Relaxed structures: HFeO2

In HFeO2, every Fe atom was replaced by Co or Ni. Each began in the structure of HFeO2, and the atoms and the lattice relaxed within its symmetry.

HFeO2 (C2/c), spin-polarized, unstable to distortion according to a learned potential, relaxed in PBEsol (VASP):
{"group": "C2/c", "cell": {"a": 3.075, "b": 11.955, "c": 3.724, "beta": 90.89}, "sites": [["Fe", "4e", 0, 0.3297, 0.25], ["H", "4a", 0, 0, 0], ["O", "4e", 0, 0.0645, 0.75], ["O", "4e", 0, 0.2941, 0.75]]}

HCoO2 (Cmcm), unstable to distortion according to a learned potential, relaxed in PBEsol (VASP):
{"group": "Cmcm", "cell": {"a": 2.836, "b": 11.317, "c": 3.739}, "sites": [["Co", "4c", 0, 0.3221, 0.25], ["H", "4a", 0, 0, 0], ["O", "4c", 0, 0.0675, 0.75], ["O", "4c", 0, 0.289, 0.75]]}

HNiO2 (C2/m), spin-polarized, unstable to distortion according to a learned potential, relaxed in PBEsol (VASP):
{"group": "C2/m", "cell": {"a": 10.996, "b": 2.814, "c": 3.983, "beta": 90.01}, "sites": [["H", "2a", 0, 0, 0], ["H", "2c", 0, 0, 0.5], ["Ni", "4i", 0.1782, 0.5, 0.25], ["O", "4i", 0.063, 0, 0.2501], ["O", "4i", 0.2067, 0.5, 0.75]]}

HCoO2 (P-1), held on the lattice of HFeO2, relaxed in PBEsol (VASP):
{"group": "P-1", "cell": {"a": 4.792, "b": 4.866, "c": 6.172, "alpha": 99.23, "beta": 99.02, "gamma": 100.91}, "sites": [["Co", "2i", 0.2144, 0.4644, 0.3576], ["Co", "2i", 0.2856, 0.0356, 0.6424], ["H", "1a", 0, 0, 0], ["H", "1e", 0.5, 0.5, 0], ["H", "2i", 0.2501, 0.75, 0.0001], ["O", "2i", 0.0162, 0.2662, 0.5648], ["O", "2i", 0.0898, 0.8399, 0.8593], ["O", "2i", 0.4101, 0.6602, 0.1406], ["O", "2i", 0.4838, 0.2338, 0.4352]]}
